Relaxed structures: VRuNiGa

Films of VRuNiGa with (100) faces were cut to different thicknesses. Each has the bulk's composition, and bare surfaces. The in-plane lattice was held at the bulk's, and all atoms relaxed.

VRuNiGa (I-4m2), relaxed in r2SCAN+rVV10:
{"group": "I-4m2", "cell": {"a": 3.82, "c": 6.886}, "sites": [["Ga", "2b", 0, 0, 0.5], ["Ni", "2c", 0, 0.5, 0.25], ["Ru", "2d", 0, 0.5, 0.75], ["V", "2a", 0, 0, 0]]}

The (100) surface of VRuNiGa (I-4m2), 3.8 Å film, relaxed in r2SCAN:
8
Lattice="6.901 0 0 0 3.8317 0 0 0 14.899" pbc="T T F"
Ga 6.747 1.916 6.237
Ru 1.938 0 6.452
Ni 5 0 6.746
V 3.568 1.916 6.81
V 0.118 0 8.089
Ni 1.549 1.916 8.153
Ru 5.388 1.916 8.447
Ga 3.296 0 8.662

The (100) surface of VRuNiGa (I-4m2), 3.8 Å film, relaxed in PBEsol:
8
Lattice="6.9446 0 0 0 3.796 0 0 0 14.899" pbc="T T F"
Ga 6.847 1.898 6.23
Ru 1.945 0 6.488
Ni 5.03 0 6.72
V 3.539 1.898 6.813
V 0.067 0 8.086
Ni 1.558 1.898 8.179
Ru 5.417 1.898 8.411
Ga 3.375 0 8.669

The (100) surface of VRuNiGa (I-4m2), 3.8 Å film, relaxed in r2SCAN+rVV10:
8
Lattice="6.8857 0 0 0 3.8198 0 0 0 14.899" pbc="T T F"
Ga 6.733 1.91 6.241
Ru 1.929 0 6.45
Ni 4.994 0 6.744
V 3.558 1.91 6.798
V 0.116 0 8.101
Ni 1.551 1.91 8.155
Ru 5.372 1.91 8.449
Ga 3.29 0 8.657

The (100) surface of VRuNiGa (I-4m2), 5.7 Å film, relaxed in r2SCAN:
12
Lattice="6.901 0 0 0 3.8317 0 0 0 16.7979" pbc="T T F"
Ga 6.783 1.916 6.272
Ru 1.594 0 6.538
V 3.637 1.916 6.542
Ni 5.139 0 6.615
V 0.171 0 8.399
Ga 3.36 0 8.399
Ni 1.848 1.916 8.399
Ru 5.172 1.916 8.399
Ni 5.139 0 10.182
Ru 1.594 0 10.26
V 3.637 1.916 10.256
Ga 6.783 1.916 10.525

The (100) surface of VRuNiGa (I-4m2), 5.7 Å film, relaxed in PBEsol:
12
Lattice="6.9446 0 0 0 3.796 0 0 0 16.7979" pbc="T T F"
Ga 6.837 1.898 6.297
Ru 1.627 0 6.555
Ni 5.164 0 6.629
V 3.638 1.898 6.559
V 0.165 0 8.399
Ga 3.387 0 8.399
Ni 1.856 1.898 8.399
Ru 5.2 1.898 8.399
Ru 1.627 0 10.243
Ni 5.164 0 10.169
V 3.638 1.898 10.239
Ga 6.837 1.898 10.501

The (100) surface of VRuNiGa (I-4m2), 5.7 Å film, relaxed in r2SCAN+rVV10:
12
Lattice="6.8857 0 0 0 3.8198 0 0 0 16.7979" pbc="T T F"
Ga 6.774 1.91 6.28
Ru 1.606 0 6.536
V 3.614 1.91 6.54
Ni 5.127 0 6.618
V 0.159 0 8.399
Ga 3.356 0 8.399
Ni 1.835 1.91 8.399
Ru 5.164 1.91 8.399
Ni 5.127 0 10.18
Ru 1.606 0 10.262
V 3.614 1.91 10.258
Ga 6.774 1.91 10.518

The (100) surface of VRuNiGa (I-4m2), 7.6 Å film, relaxed in r2SCAN:
16
Lattice="6.901 0 0 0 3.8317 0 0 0 18.6969" pbc="T T F"
Ga 6.781 1.916 6.245
Ru 1.641 0 6.577
Ni 5.08 0 6.567
V 3.609 1.916 6.558
V 0.069 0 8.277
Ga 3.437 0 8.425
Ni 1.796 1.916 8.402
Ru 5.19 1.916 8.352
Ru 1.74 0 10.345
Ni 5.246 0 10.294
Ga 6.888 1.916 10.272
V 3.519 1.916 10.42
V 0.158 0 12.139
Ni 1.63 1.916 12.13
Ru 5.092 1.916 12.12
Ga 3.331 0 12.451

The (100) surface of VRuNiGa (I-4m2), 7.6 Å film, relaxed in PBEsol:
16
Lattice="6.9446 0 0 0 3.796 0 0 0 18.6969" pbc="T T F"
Ga 6.849 1.898 6.278
Ru 1.695 0 6.605
Ni 5.09 0 6.583
V 3.586 1.898 6.592
V 0.054 0 8.27
Ni 1.812 1.898 8.418
Ru 5.225 1.898 8.35
Ga 3.468 0 8.459
Ga 6.941 1.898 10.238
Ru 1.752 0 10.346
Ni 5.284 0 10.279
V 3.526 1.898 10.427
V 0.113 0 12.105
Ni 1.618 1.898 12.114
Ru 5.167 1.898 12.092
Ga 3.377 0 12.419

The (100) surface of VRuNiGa (I-4m2), 7.6 Å film, relaxed in r2SCAN+rVV10:
16
Lattice="6.8857 0 0 0 3.8198 0 0 0 18.6969" pbc="T T F"
Ga 6.772 1.91 6.254
Ru 1.656 0 6.576
Ni 5.066 0 6.571
V 3.584 1.91 6.557
V 0.061 0 8.281
Ga 3.433 0 8.43
Ni 1.79 1.91 8.403
Ru 5.181 1.91 8.355
Ru 1.738 0 10.342
Ni 5.233 0 10.294
Ga 6.876 1.91 10.267
V 3.504 1.91 10.416
V 0.141 0 12.14
Ni 1.623 1.91 12.126
Ru 5.098 1.91 12.121
Ga 3.329 0 12.443
